Relaxed structures: InGaZnO4

In InGaZnO4, one In atom in 7 was replaced by Na or Ir. All runs used one cell of 49 atoms, in which the atoms and the lattice relaxed.

Na substituting for In in InGaZnO4 (R3m), 1 in 7, spin-polarized, relaxed in r2SCAN (our DFT code):
{"group": "R3", "cell": {"a": 8.819, "c": 25.439}, "sites": [["Ga", "3a", 0, 0, 0.9975], ["Ga", "9b", 0.0487, 0.812, 0.6638], ["Ga", "9b", 0.1424, 0.4306, 0.9956], ["In", "9b", 0.0488, 0.8087, 0.8785], ["In", "9b", 0.1408, 0.4262, 0.2129], ["Na", "3a", 0, 0, 0.2107], ["O", "3a", 0, 0, 0.0753], ["O", "3a", 0, 0, 0.3306], ["O", "3a", 0, 0, 0.5068], ["O", "3a", 0, 0, 0.9229], ["O", "9b", 0.0465, 0.8082, 0.0036], ["O", "9b", 0.0471, 0.8073, 0.589], ["O", "9b", 0.0491, 0.8122, 0.7415], ["O", "9b", 0.0539, 0.7937, 0.1679], ["O", "9b", 0.1302, 0.4101, 0.9223], ["O", "9b", 0.1433, 0.4325, 0.0736], ["O", "9b", 0.1446, 0.43, 0.505], ["O", "9b", 0.1454, 0.4299, 0.3335], ["Zn", "3a", 0, 0, 0.4301], ["Zn", "9b", 0.0497, 0.808, 0.0929], ["Zn", "9b", 0.1432, 0.4271, 0.4286]]}

Na substituting for In in InGaZnO4 (R3m), 1 in 7, spin-polarized, relaxed in PBEsol (our DFT code):
{"group": "R3", "cell": {"a": 8.832, "c": 25.437}, "sites": [["Ga", "3a", 0, 0, 0.717], ["Ga", "9b", 0.046, 0.2367, 0.3853], ["Ga", "9b", 0.1454, 0.7159, 0.7171], ["In", "9b", 0.0481, 0.2403, 0.1683], ["In", "9b", 0.1418, 0.715, 0.5026], ["Na", "3a", 0, 0, 0.5033], ["O", "3a", 0, 0, 0.2079], ["O", "3a", 0, 0, 0.384], ["O", "3a", 0, 0, 0.6387], ["O", "3a", 0, 0, 0.792], ["O", "9b", 0.0445, 0.2341, 0.3073], ["O", "9b", 0.0476, 0.2368, 0.8764], ["O", "9b", 0.0494, 0.2372, 0.0468], ["O", "9b", 0.0537, 0.2577, 0.4587], ["O", "9b", 0.1268, 0.7204, 0.2125], ["O", "9b", 0.1416, 0.7142, 0.7921], ["O", "9b", 0.1418, 0.7128, 0.3774], ["O", "9b", 0.1456, 0.7161, 0.6394], ["Zn", "3a", 0, 0, 0.2845], ["Zn", "9b", 0.0499, 0.2398, 0.9528], ["Zn", "9b", 0.1416, 0.7161, 0.2875]]}

Ir substituting for In in InGaZnO4 (R3m), 1 in 7, relaxed in r2SCAN (our DFT code):
{"group": "R3", "cell": {"a": 8.737, "c": 25.68}, "sites": [["Ga", "3a", 0, 0, 0.5747], ["Ga", "9b", 0.0474, 0.2362, 0.2409], ["Ga", "9b", 0.1421, 0.7143, 0.5744], ["In", "9b", 0.0493, 0.2396, 0.025], ["In", "9b", 0.1431, 0.7164, 0.3578], ["Ir", "3a", 0, 0, 0.3581], ["O", "3a", 0, 0, 0.0664], ["O", "3a", 0, 0, 0.2364], ["O", "3a", 0, 0, 0.4988], ["O", "3a", 0, 0, 0.6502], ["O", "9b", 0.044, 0.2252, 0.3179], ["O", "9b", 0.0479, 0.2396, 0.9074], ["O", "9b", 0.0495, 0.2386, 0.7326], ["O", "9b", 0.0504, 0.2417, 0.1638], ["O", "9b", 0.1414, 0.7144, 0.4979], ["O", "9b", 0.1437, 0.7164, 0.2419], ["O", "9b", 0.1447, 0.716, 0.65], ["O", "9b", 0.1507, 0.7112, 0.0644], ["Zn", "3a", 0, 0, 0.1432], ["Zn", "9b", 0.0475, 0.2383, 0.8091], ["Zn", "9b", 0.1453, 0.7133, 0.1411]]}

Ir substituting for In in InGaZnO4 (R3m), 1 in 7, relaxed in PBEsol (our DFT code):
{"group": "R3", "cell": {"a": 8.753, "c": 25.636}, "sites": [["Ga", "3a", 0, 0, 0.5747], ["Ga", "9b", 0.0474, 0.2361, 0.2409], ["Ga", "9b", 0.1419, 0.7143, 0.5744], ["In", "9b", 0.0492, 0.2395, 0.0251], ["In", "9b", 0.1432, 0.7165, 0.358], ["Ir", "3a", 0, 0, 0.358], ["O", "3a", 0, 0, 0.0666], ["O", "3a", 0, 0, 0.2357], ["O", "3a", 0, 0, 0.4987], ["O", "3a", 0, 0, 0.6504], ["O", "9b", 0.0433, 0.2223, 0.3183], ["O", "9b", 0.0479, 0.2398, 0.9073], ["O", "9b", 0.05, 0.2387, 0.7328], ["O", "9b", 0.0509, 0.2422, 0.1634], ["O", "9b", 0.1411, 0.7145, 0.4976], ["O", "9b", 0.1439, 0.7168, 0.2422], ["O", "9b", 0.145, 0.7163, 0.6502], ["O", "9b", 0.1533, 0.7105, 0.064], ["Zn", "3a", 0, 0, 0.1433], ["Zn", "9b", 0.0474, 0.2384, 0.8093], ["Zn", "9b", 0.1455, 0.7131, 0.141]]}

Ir substituting for In in InGaZnO4 (R3m), 1 in 7, relaxed in vdW-DF3-opt1 (Quantum ESPRESSO):
{"group": "R3", "cell": {"a": 8.761, "c": 25.723}, "sites": [["Ga", "3a", 0, 0, 0.9967], ["Ga", "9b", 0.0476, 0.8086, 0.6637], ["Ga", "9b", 0.1445, 0.4305, 0.9971], ["In", "9b", 0.0496, 0.8099, 0.8802], ["In", "9b", 0.1431, 0.4274, 0.213], ["Ir", "3a", 0, 0, 0.2134], ["O", "3a", 0, 0, 0.0728], ["O", "3a", 0, 0, 0.3354], ["O", "3a", 0, 0, 0.505], ["O", "3a", 0, 0, 0.9209], ["O", "9b", 0.0441, 0.8187, 0.1741], ["O", "9b", 0.0478, 0.8079, 0.7405], ["O", "9b", 0.0495, 0.8115, 0.5878], ["O", "9b", 0.05, 0.8105, 0.9958], ["O", "9b", 0.1415, 0.427, 0.3306], ["O", "9b", 0.142, 0.4246, 0.0746], ["O", "9b", 0.1445, 0.428, 0.5055], ["O", "9b", 0.1533, 0.4431, 0.9197], ["Zn", "3a", 0, 0, 0.4284], ["Zn", "9b", 0.0465, 0.812, 0.0973], ["Zn", "9b", 0.1424, 0.4283, 0.4292]]}
